Relaxed structures from a DFT study of interstitial Mg in CaF2 (Fm-3m)

They can include metastable forms and reference structures, such as a clean host or a free molecule. Learned potentials proposed many of the starting structures, and made any amorphous part.

A periodic cell (Ca20F40Mg, charge +2), relaxed in DD-RSH-CAM:
61
Lattice="-2.7192 5.4383 8.1575 8.1575 5.4383 2.7192 -8.1575 5.4383 -2.7192" pbc="T T T"
F -6.776 6.786 -1.344
Ca -2.72 2.716 -0.002
Ca -5.423 5.441 -0.007
Ca -0.016 5.441 0.002
Ca -2.719 8.16 -0.003
F -4.073 4.082 1.336
F 1.338 6.786 1.337
F 1.342 9.523 1.343
F -1.358 4.087 1.376
F 1.377 4.085 1.371
F -4.095 6.788 1.357
F -1.38 6.793 1.351
F -4.086 9.525 1.361
F -1.374 9.521 1.351
F -6.933 6.936 1.502
Ca 0.012 2.716 2.523
Ca -2.724 5.435 2.7
Ca 2.731 5.429 2.718
Mg -8.157 8.156 2.716
Ca -5.246 8.158 2.726
Ca -0.039 8.157 2.683
Ca -2.717 10.884 2.705
F -6.952 9.372 3.933
F 1.361 6.799 4.05
F -9.403 9.398 3.951
F 1.363 9.522 4.049
F -4.094 6.79 4.094
F -1.387 6.79 4.072
F 4.085 6.792 4.061
F 6.803 6.788 4.085
F -4.102 9.527 4.098
F -1.387 9.514 4.074
F -4.061 12.229 4.059
F -1.209 3.936 4.218
F 1.242 3.954 4.202
F -1.227 12.358 4.197
Ca -0.001 5.647 5.435
Ca 2.754 8.156 5.396
Ca 0.001 10.666 5.435
Ca -2.912 13.598 5.426
Ca -2.753 8.158 5.475
Ca -5.433 10.874 5.453
F -1.22 12.38 6.648
F 1.231 12.355 6.673
F -4.085 6.792 6.81
F -1.361 6.801 6.821
F 1.388 6.788 6.799
F -6.798 9.526 6.776
F -4.085 9.521 6.816
F -1.363 9.525 6.822
F 1.387 9.513 6.797
F 4.1 9.527 6.773
F -6.777 12.232 6.801
F -4.061 12.226 6.794
Ca 0.04 8.157 8.188
Ca 2.716 10.884 8.166
Ca -2.73 16.305 8.152
Ca -0.012 13.594 8.347
F 1.374 9.521 9.52
F 4.085 9.526 9.509
F 1.355 12.227 9.505

A periodic cell (Ca20F40Mg, charge +1, net moment 1 μB), relaxed in DD-RSH-CAM:
61
Lattice="-2.7192 5.4383 8.1575 8.1575 5.4383 2.7192 -8.1575 5.4383 -2.7192" pbc="T T T"
F -6.798 6.741 -1.445
F -4.104 6.774 -1.364
Ca -2.719 2.679 -0.003
Ca -5.416 5.399 -0.041
Ca -0.022 5.399 0.035
Ca -2.719 8.118 -0.003
F -6.667 6.792 1.224
F -4.056 4.059 1.336
F -1.38 9.497 1.334
F 1.35 9.468 1.292
F -1.351 4.013 1.391
F 1.37 4.029 1.421
F 4.099 4.059 1.38
F -4.001 6.735 1.357
F 1.36 6.741 1.438
F 4.079 6.735 1.434
F -1.335 6.774 1.358
F -4.113 9.451 1.366
Ca 0.002 2.577 2.554
Ca -2.671 5.405 2.711
Ca -5.277 8.016 2.72
Ca -0.018 8.217 2.685
Mg -8.158 8.727 2.716
Ca -2.757 10.837 2.694
Ca 2.725 5.406 2.764
F -9.432 9.56 3.944
F -1.491 12.228 3.946
F 6.798 6.735 3.998
F -1.363 6.894 4.044
F -6.928 9.557 3.993
F -3.997 6.741 4.075
F 4.077 6.773 4.101
F 1.391 6.896 4.073
F -4.142 9.468 4.086
F -1.384 9.551 4.085
F 1.35 9.552 4.051
F -4.16 12.18 4.076
F -1.229 4.119 4.159
F 1.275 4.123 4.208
Ca 0 5.92 5.435
Ca 2.75 8.218 5.417
Ca -5.486 10.844 5.441
Ca 0 10.918 5.436
Ca -2.88 13.454 5.433
Ca -2.75 8.217 5.454
F -4.077 6.773 6.77
F -1.391 6.896 6.798
F 1.363 6.894 6.827
F -6.806 9.451 6.761
F -4.102 9.498 6.816
F 4.142 9.468 6.785
F -1.351 9.552 6.819
F 1.384 9.551 6.786
F -4.156 12.173 6.795
F -1.49 12.23 6.927
F 1.491 12.228 6.925
Ca 0.018 8.217 8.186
Ca 2.757 10.837 8.177
Ca -0.002 13.454 8.316
F 4.113 9.451 9.506
Ca 5.433 10.844 10.826

A periodic cell (Ca20F40Mg, charge -2), relaxed in DD-RSH-CAM:
61
Lattice="-2.7192 5.4383 8.1575 8.1575 5.4383 2.7192 -8.1575 5.4383 -2.7192" pbc="T T T"
F -7.008 6.654 -1.362
F -4.446 7.6 -1.149
F -2.32 6.07 -0.731
Ca -5.475 5.486 -0.059
Ca -2.721 2.664 -0.007
Ca -0.209 5.563 -0.016
Ca -2.652 8.007 0.323
F -4.1 4.067 0.998
F -1.333 4.031 1.269
F 3.974 6.748 1.325
F -6.829 6.816 1.298
F 1.273 9.449 1.339
F -4.11 9.495 1.291
F 1.298 4.068 1.412
F -4.121 6.74 1.404
F 1.292 6.753 1.418
F -1.436 9.525 1.526
F -1.375 6.707 1.654
Ca -5.473 8.127 2.612
Ca -0.106 2.68 2.697
Ca 2.663 5.429 2.731
Ca -2.724 10.963 2.715
Ca -0.016 8.149 2.78
Ca -2.827 5.259 2.884
F 1.418 4.093 4.041
F 4.037 6.718 4.008
F 6.736 6.741 4.037
F -4.082 7.087 4.049
F -6.741 9.409 3.957
F 1.325 9.541 3.998
F -4.042 9.634 3.974
F -1.104 4.109 4.089
F -9.362 9.493 4.062
F -1.349 9.493 4.139
F -1.298 12.142 4.09
F -1.301 6.815 4.185
F 1.397 6.816 4.189
Ca 2.885 8.323 5.23
F -3.337 4.801 5.292
Ca -2.733 8.136 5.382
Ca -5.483 10.562 5.42
Ca -2.563 13.622 5.352
Ca 0.015 5.448 5.507
Ca 0.028 10.794 5.489
F 5.07 8.401 5.816
F 3.102 10.402 5.896
F -4.157 9.285 6.683
F -6.967 9.47 6.658
F 1.262 12.298 6.731
F -4.2 6.738 6.842
F -1.621 6.7 6.754
F -1.616 9.517 6.816
F -1.38 12.127 6.76
F 0.876 6.384 7.479
F -3.289 13.667 7.586
Ca 2.739 11.113 7.981
Ca -2.912 16.003 7.957
Ca -0.584 8.054 8.116
Ca -0.128 13.524 8.149
Mg 2.214 8.137 8.228
F 2.711 9.585 9.641

A periodic cell (Ca20F40Mg, charge -1, net moment 1 μB), relaxed in HSE06:
61
Lattice="-2.7192 5.4383 8.1575 8.1575 5.4383 2.7192 -8.1575 5.4383 -2.7192" pbc="T T T"
F -6.419 6.762 -1.43
Ca -2.571 2.823 -0.143
Ca -2.747 8.162 -0.139
Ca -5.4 5.349 -0.029
Ca 0.046 0.231 0.089
Ca 0.028 5.352 0.088
F -0.299 2.564 0.313
F -1.418 9.469 1.099
F -4.036 6.685 1.222
F -4.108 9.324 1.241
F -1.303 6.901 1.336
F 1.482 4.146 1.383
F -6.657 6.83 1.376
F 1.373 6.84 1.373
F 4.108 6.837 1.433
F 1.415 9.508 1.366
F -0.442 11.325 2.322
Ca 0.239 2.56 2.518
Ca -2.685 10.758 2.536
Ca -5.496 8.27 2.694
Ca -0.023 8.333 2.651
Ca 2.684 5.505 2.752
Ca -2.674 5.867 2.754
F 3.596 8.837 3.501
F 1.201 4.094 4.035
F 1.132 6.864 3.975
F -6.804 9.581 4.003
F -4.083 9.665 4.021
F -4.131 7.014 4.052
F -1.39 7.044 4.087
F 1.22 9.617 4.091
F -1.462 9.654 4.108
F -9.447 9.616 4.271
F -1.266 12.764 4.313
F -1.942 4.388 4.439
F 3.456 6.196 4.736
Ca 2.482 8.148 5.296
Ca -5.385 11.01 5.322
Ca -0.063 5.48 5.402
Ca -0.02 11.01 5.362
Ca -2.717 8.257 5.517
Mg 5.505 8.448 5.744
Ca -2.592 13.625 5.92
F 3.895 9.779 6.123
F -4.121 6.739 6.641
F -6.685 9.657 6.619
F -6.645 12.341 6.635
F -1.32 6.846 6.718
F 1.336 6.832 6.726
F -4.058 9.663 6.693
F -1.32 9.607 6.76
F 1.325 9.573 6.752
F 1.361 12.312 6.803
F 4.25 7.336 6.946
F -3.995 12.215 6.878
F -1.266 12.219 6.955
Ca 0.014 8.237 8.092
Ca 2.696 10.907 8.056
Ca 0.083 13.641 8.249
F 4.016 9.545 9.332
F 1.363 9.606 9.45

A periodic cell (Ca20F40Mg), relaxed in HSE06:
61
Lattice="-2.7192 5.4383 8.1575 8.1575 5.4383 2.7192 -8.1575 5.4383 -2.7192" pbc="T T T"
Ca -8.129 5.461 -2.685
F -4.308 6.913 -1.406
F -4.266 4.001 -1.305
F -6.875 6.821 -1.324
F -2.563 5.646 -0.195
Ca -2.769 2.818 -0.011
Ca -0.219 5.444 0.009
Ca -5.437 5.487 0.047
Ca -2.746 7.996 -0.05
F 1.307 4.099 1.338
F 1.326 6.812 1.313
F -4.104 9.49 1.251
F -1.349 9.525 1.345
F -1.372 4.016 1.437
F -4.155 4.079 1.422
F -6.818 6.864 1.383
F -4.178 6.868 1.44
F 1.325 9.549 1.383
F -1.305 6.92 1.479
Ca -2.776 10.894 2.299
Ca -2.733 5.499 2.615
Ca 2.67 5.455 2.62
Ca -0.003 2.75 2.737
Ca -5.44 8.239 2.743
Ca 0.031 8.204 2.716
F 4.023 6.81 3.877
F 6.779 6.838 4.023
F -4.094 9.79 4.037
F 1.375 4.135 4.083
F -1.306 4.21 4.068
F -4.027 6.909 4.074
F -1.3 6.902 4.117
F 1.378 6.852 4.059
F -6.814 9.525 4.114
F 1.282 9.568 4.097
F -9.479 9.665 4.103
F -1.373 12.256 4.125
F -1.591 9.759 4.17
Mg -2.907 11.152 5.064
Ca 0.074 5.51 5.438
Ca 2.731 8.178 5.439
Ca -2.695 8.034 5.476
Ca 0.134 10.956 5.498
Ca -2.646 13.897 5.454
Ca -5.694 10.844 5.692
F 4.343 6.93 6.423
F -4.116 9.247 6.667
F -1.185 12.396 6.709
F -4.036 6.67 6.795
F 1.437 6.813 6.809
F -1.306 6.857 6.823
F 1.366 9.53 6.787
F -1.394 9.618 6.766
F 4.096 9.64 6.815
F 1.467 12.257 6.8
Ca -0.05 8.253 8.143
Ca 2.727 10.89 8.18
Ca -0.024 13.595 8.162
F 1.364 12.246 9.448
F 1.349 9.553 9.479
F 4.07 9.455 9.571

A periodic cell (Ca20F40Mg, charge +1, net moment 1 μB), relaxed in HSE06:
61
Lattice="-2.7192 5.4383 8.1575 8.1575 5.4383 2.7192 -8.1575 5.4383 -2.7192" pbc="T T T"
Ca -8.099 5.433 -2.691
F -4.144 4.088 -1.305
F -6.815 6.796 -1.317
F -4.144 6.782 -1.307
Ca -2.747 2.747 -0.007
Ca -2.752 8.124 -0.006
Ca -5.491 5.438 0.059
F 1.332 4.074 1.348
F 1.331 6.795 1.348
F -4.124 9.494 1.296
F -1.346 9.482 1.311
F -4.105 4.075 1.393
F -1.377 4.079 1.36
F 4.079 4.077 1.366
F -6.835 6.809 1.41
F -4.101 6.792 1.392
F -1.377 6.791 1.361
F 4.077 6.797 1.369
F 1.345 9.511 1.403
Ca -2.73 10.873 2.29
Ca 0.002 2.733 2.72
Ca -2.719 5.436 2.716
Ca 2.657 5.433 2.664
Ca -0.001 8.139 2.718
Ca -5.434 8.155 2.731
F 4.034 6.815 4.016
F 6.812 6.827 4.029
F -3.998 9.615 4.043
F -3.981 12.155 4.048
F -1.342 4.064 4.1
F 1.362 4.077 4.084
F -4.053 6.817 4.106
F -1.34 6.799 4.102
F 1.361 6.796 4.081
F -6.762 9.508 4.107
F 1.318 9.5 4.129
F -9.472 9.562 4.116
F -1.46 9.584 4.057
F -1.444 12.143 4.053
Mg -2.717 10.874 4.948
Ca 0.048 5.433 5.44
Ca -2.699 7.986 5.532
Ca 2.724 8.152 5.453
Ca -5.603 10.873 5.532
Ca -2.701 13.762 5.531
Ca 0.163 10.877 5.552
F -1.311 6.749 6.837
F -4.062 6.753 6.84
F 1.401 6.798 6.824
F -4.176 9.431 6.783
F -1.253 9.419 6.813
F 1.43 9.504 6.844
F 4.102 9.503 6.827
F 1.429 12.243 6.846
F -4.177 12.313 6.787
F -1.257 12.33 6.812
Ca -2.735 10.872 8.121
Ca 0.015 8.146 8.206
Ca 2.739 10.876 8.204
Ca 0.011 13.602 8.203
F 4.092 9.552 9.559

A periodic cell (Ca20F40Mg, charge -1, net moment 1 μB), relaxed in DD-RSH-CAM:
61
Lattice="-2.7192 5.4383 8.1575 8.1575 5.4383 2.7192 -8.1575 5.4383 -2.7192" pbc="T T T"
F -6.414 6.764 -1.431
Ca -2.575 2.824 -0.149
Ca -2.745 8.161 -0.134
Ca -5.407 5.349 -0.032
Ca 0.059 0.235 0.095
Ca 0.042 5.366 0.083
F -0.305 2.518 0.311
F -1.423 9.488 1.096
F -4.047 6.68 1.22
F -4.101 9.319 1.242
F -1.318 6.937 1.344
F 1.487 4.135 1.363
F -6.666 6.829 1.373
F 1.365 6.83 1.371
F 4.1 6.836 1.435
F 1.418 9.501 1.376
F -0.443 11.333 2.319
Ca 0.25 2.557 2.508
Ca -2.695 10.747 2.531
Ca -5.498 8.271 2.689
Ca -0.032 8.337 2.656
Ca 2.676 5.491 2.751
Ca -2.68 5.88 2.752
F 3.576 8.844 3.468
F 1.215 4.098 4.029
F 1.125 6.873 3.974
F -4.132 7.016 4.041
F -6.817 9.576 3.991
F -4.094 9.675 4.014
F -1.396 7.038 4.094
F 1.21 9.615 4.096
F -1.472 9.657 4.106
F -9.448 9.614 4.285
F -1.259 12.799 4.316
F -1.973 4.387 4.463
F 3.437 6.179 4.739
Ca 2.494 8.147 5.28
Ca -5.387 10.998 5.326
Ca -0.058 5.484 5.402
Ca -0.021 11.011 5.358
Ca -2.715 8.248 5.524
Mg 5.516 8.463 5.811
Ca -2.591 13.626 5.942
F 3.918 9.766 6.099
F -4.126 6.741 6.628
F -6.676 9.655 6.605
F -6.635 12.34 6.632
F -1.306 6.845 6.72
F 1.354 6.83 6.723
F 1.336 9.572 6.748
F -4.048 9.658 6.696
F -1.316 9.606 6.761
F 1.362 12.309 6.802
F -3.992 12.207 6.89
F 4.281 7.364 6.953
F -1.259 12.216 6.957
Ca 0.029 8.233 8.086
Ca 2.692 10.909 8.06
Ca 0.088 13.641 8.256
F 3.998 9.533 9.33
F 1.362 9.607 9.448

A periodic cell (Ca20F40Mg), relaxed in DD-RSH-CAM:
61
Lattice="-2.7192 5.4383 8.1575 8.1575 5.4383 2.7192 -8.1575 5.4383 -2.7192" pbc="T T T"
Ca -8.133 5.467 -2.684
F -4.304 6.906 -1.397
F -4.273 4.004 -1.303
F -6.876 6.825 -1.325
F -2.59 5.627 -0.172
Ca -2.779 2.82 -0.008
Ca -0.242 5.424 0.022
Ca -5.442 5.485 0.048
Ca -2.752 7.996 -0.04
F 1.299 4.096 1.337
F 1.321 6.806 1.303
F -4.11 9.492 1.26
F -1.351 9.521 1.345
F -1.379 4.015 1.445
F -4.165 4.075 1.429
F -6.826 6.862 1.382
F -4.183 6.871 1.439
F 1.32 9.548 1.382
F -1.315 6.912 1.482
Ca -2.771 10.897 2.281
Ca -2.739 5.5 2.614
Ca 2.667 5.456 2.613
Ca -0.005 2.744 2.733
Ca -5.445 8.234 2.741
Ca 0.034 8.195 2.707
F 4.023 6.806 3.865
F 6.774 6.84 4.017
F 1.372 4.133 4.082
F -1.295 4.204 4.071
F 1.38 6.848 4.056
F -4.02 6.913 4.069
F -1.297 6.909 4.124
F -6.799 9.524 4.121
F 1.284 9.562 4.096
F -9.471 9.684 4.109
F -4.058 9.799 4.059
F -1.395 12.24 4.127
F -1.593 9.772 4.185
Mg -2.887 11.148 5.007
Ca 0.076 5.52 5.441
Ca 2.723 8.166 5.445
Ca -2.699 8.042 5.483
Ca 0.14 10.954 5.501
Ca -2.632 13.924 5.461
Ca -5.691 10.836 5.712
F 4.362 6.913 6.389
F -4.134 9.243 6.679
F -1.117 12.438 6.66
F -4.032 6.677 6.787
F 1.433 6.809 6.816
F -1.31 6.867 6.827
F 1.363 9.529 6.793
F -1.409 9.626 6.769
F 4.096 9.635 6.813
F 1.493 12.248 6.794
Ca -0.045 8.245 8.148
Ca 2.728 10.888 8.188
Ca -0.022 13.596 8.162
F 1.357 12.246 9.442
F 1.339 9.549 9.485
F 4.073 9.482 9.569

A periodic cell (Ca20F40Mg, charge +1, net moment 1 μB), relaxed in DD-RSH-CAM:
61
Lattice="-2.7192 5.4383 8.1575 8.1575 5.4383 2.7192 -8.1575 5.4383 -2.7192" pbc="T T T"
Ca -8.097 5.439 -2.695
F -4.15 4.095 -1.304
F -6.819 6.801 -1.311
F -4.15 6.779 -1.304
Ca -2.759 2.755 -0.004
Ca -2.758 8.121 -0.004
Ca -5.497 5.438 0.064
F -4.127 9.496 1.29
F -1.349 9.484 1.304
F -4.111 4.083 1.398
F -1.38 4.085 1.361
F 1.33 4.078 1.35
F 4.076 4.078 1.367
F -6.845 6.81 1.415
F -4.11 6.793 1.398
F -1.38 6.79 1.361
F 1.33 6.797 1.351
F 4.075 6.798 1.367
F 1.338 9.511 1.408
Ca -2.736 10.876 2.257
Ca -0.003 2.742 2.716
Ca -2.717 5.439 2.72
Ca 2.647 5.438 2.663
Ca -0.007 8.13 2.716
Ca -5.439 8.158 2.732
F 4.028 6.817 4.011
F 6.806 6.831 4.023
F -3.989 9.633 4.039
F -1.478 9.601 4.048
F -3.969 12.144 4.041
F -1.458 12.131 4.048
F -1.341 4.063 4.108
F 1.359 4.077 4.085
F -4.049 6.825 4.111
F -1.341 6.802 4.11
F 1.359 6.801 4.087
F -6.758 9.513 4.111
F 1.305 9.505 4.132
F -9.475 9.564 4.118
Mg -2.719 10.877 4.879
Ca 0.049 5.436 5.444
Ca -2.694 7.994 5.54
Ca 2.72 8.162 5.451
Ca -5.604 10.874 5.54
Ca -2.698 13.758 5.539
Ca 0.155 10.878 5.571
F -4.062 6.757 6.835
F -1.312 6.751 6.837
F 1.407 6.801 6.829
F -4.195 9.424 6.792
F -1.242 9.408 6.822
F 1.436 9.509 6.842
F 4.109 9.502 6.832
F 1.436 12.244 6.842
F -4.196 12.325 6.792
F -1.244 12.347 6.821
Ca -2.734 10.877 8.109
Ca 0.016 8.146 8.205
Ca 2.739 10.877 8.201
Ca 0.014 13.606 8.204
F 4.094 9.556 9.555

A periodic cell (Ca20F40Mg, charge -1, atomic moments summing to 0.3 μB), relaxed in r2SCAN:
61
Lattice="-2.7192 5.4383 8.1575 8.1575 5.4383 2.7192 -8.1575 5.4383 -2.7192" pbc="T T T"
Ca -8.099 5.456 -2.607
F -4.208 6.846 -1.352
F -6.797 6.866 -1.276
F -4.422 4.042 -1.249
F -2.443 5.31 -0.258
Ca -2.743 2.928 -0.084
Ca -2.714 8.047 -0.094
Ca -5.437 5.506 0.096
Ca -0.134 5.521 0.104
F -4.138 9.484 1.206
F 1.358 4.119 1.289
F -1.39 9.487 1.295
F 4.022 6.775 1.358
F -6.747 6.859 1.43
F -4.103 6.883 1.413
F -1.293 4.007 1.495
F -4.121 4.108 1.457
F -1.348 6.926 1.469
F 1.285 6.89 1.493
F 1.254 9.588 1.481
Ca -2.807 10.892 2.257
Ca -2.701 5.512 2.636
Ca 2.655 5.465 2.652
Ca 0.031 2.746 2.815
Ca -5.403 8.278 2.822
Ca -0.025 8.254 2.803
F -4.167 10.019 3.841
F 4.027 6.879 3.896
F -3.968 6.892 4.046
F -1.561 9.912 4.008
F 1.376 4.14 4.093
F -1.302 4.27 4.092
F 1.377 6.854 4.14
F -6.921 9.546 4.071
F 6.862 6.831 4.21
F -1.324 6.963 4.168
F -9.516 9.495 4.167
F 1.344 9.54 4.159
F -1.219 12.421 4.536
Mg -2.818 11.151 5.113
Ca -2.738 13.98 5.427
Ca 0.05 5.531 5.471
Ca 2.784 8.182 5.485
Ca -2.775 8.087 5.589
Ca 0.209 10.901 5.573
Ca -5.66 10.723 5.655
F -5.061 8.548 5.777
F 4.605 7.082 6.44
F -1.01 9.228 6.497
F 1.492 6.81 6.839
F 4.105 9.721 6.811
F 1.474 12.306 6.813
F -1.307 6.7 6.896
F 1.538 9.568 6.879
F -3.995 6.765 7.033
F -1.107 11.915 7.115
Ca 0.051 8.197 8.16
Ca 2.766 11.043 8.232
Ca -0.02 13.558 8.199
F 1.379 9.553 9.503
F 4.066 9.629 9.56

A periodic cell (Ca20F40Mg, charge -1, atomic moments summing to 0.3 μB), relaxed in r2SCAN:
61
Lattice="-2.7192 5.4383 8.1575 8.1575 5.4383 2.7192 -8.1575 5.4383 -2.7192" pbc="T T T"
F -4.136 3.887 -1.372
F -6.848 6.737 -1.432
Ca -5.47 5.411 -0.096
Ca -2.738 2.645 0.083
Ca -2.631 8.142 0.463
F -4.147 4.149 1.225
F -4.143 6.765 1.229
F -1.319 4.05 1.262
F 1.375 4.055 1.279
F -6.799 6.73 1.274
F 1.341 6.742 1.297
F 1.343 9.455 1.346
F 4.281 3.683 1.43
F -4.048 9.547 1.425
F -1.309 6.717 1.544
F -1.3 9.55 1.514
Ca -0.001 2.652 2.621
Ca 2.744 5.341 2.634
Ca -5.496 8.139 2.607
Ca -2.696 5.229 2.804
Ca 0.063 8.13 2.787
Ca -2.725 10.988 2.813
F -4.161 6.832 3.844
F 1.434 6.705 3.945
F 1.466 4.008 3.956
F -1.017 4.115 3.967
F 4.066 6.668 3.97
F 6.822 6.713 4.024
F -4.067 9.407 4.036
F -6.799 9.539 3.991
F -1.303 6.82 4.081
F -9.393 9.49 4.086
F -1.381 9.482 4.094
F 1.36 9.476 4.15
F -1.23 12.188 4.069
F -3.097 5.047 5.1
Ca -2.498 13.749 5.221
Ca 2.853 8.073 5.335
Ca 0.021 5.476 5.396
Ca -2.766 7.993 5.364
Ca -5.419 10.493 5.45
Ca -0.051 10.838 5.435
F 5.162 8.284 5.697
Mg -5.339 13.321 5.765
F -6.938 12.052 6.34
F 1.107 7.119 6.48
F -1.537 9.467 6.717
F 1.308 12.333 6.699
F -4.19 6.704 6.831
F -1.473 6.729 6.782
F -4.105 9.313 6.786
F -1.492 12.225 6.756
F -3.99 14.453 7.037
F 1.011 9.806 7.098
F -4.605 11.953 7.157
Ca -0.208 8.134 8.022
Ca 2.776 10.947 8.007
Ca -2.784 10.852 8.111
Ca -0.05 13.504 8.124
Ca -2.754 16.195 8.054
F 1.323 12.071 9.427
